Relaxed structures: HfZrSe2Te2

Sheets with different numbers of (100) layers were taken from layered HfZrSe2Te2, stacked as in the bulk. Indices refer to the conventional cell of the ordered crystal (Pm). On the hexagonal axes of the simpler crystal in which Zr and Hf aren't told apart, (100) is of the type {0001}. Each sheet stands free in vacuum, and its atoms and in-plane lattice relaxed.

A sheet of HfZrSe2Te2 (Pm), 3 layers, relaxed in PBE+D3(BJ) (VASP):
18
Lattice="6.5914 0 0 0 3.8072 0 0 0 29.1281" pbc="T T F"
Se 2.223 0 6.502
Se 5.471 1.904 6.49
Zr 0.003 0 8.005
Hf 3.303 1.904 8.006
Te 4.389 0 9.889
Te 1.111 1.904 9.893
Se 2.227 0 12.877
Se 5.474 1.904 12.862
Zr 0.006 0 14.377
Hf 3.305 1.904 14.385
Te 4.393 0 16.261
Te 1.114 1.904 16.266
Se 5.476 1.904 19.237
Se 2.231 0 19.253
Zr 0.01 0 20.745
Hf 3.309 1.904 20.758
Te 4.397 0 22.643
Te 1.117 1.904 22.645
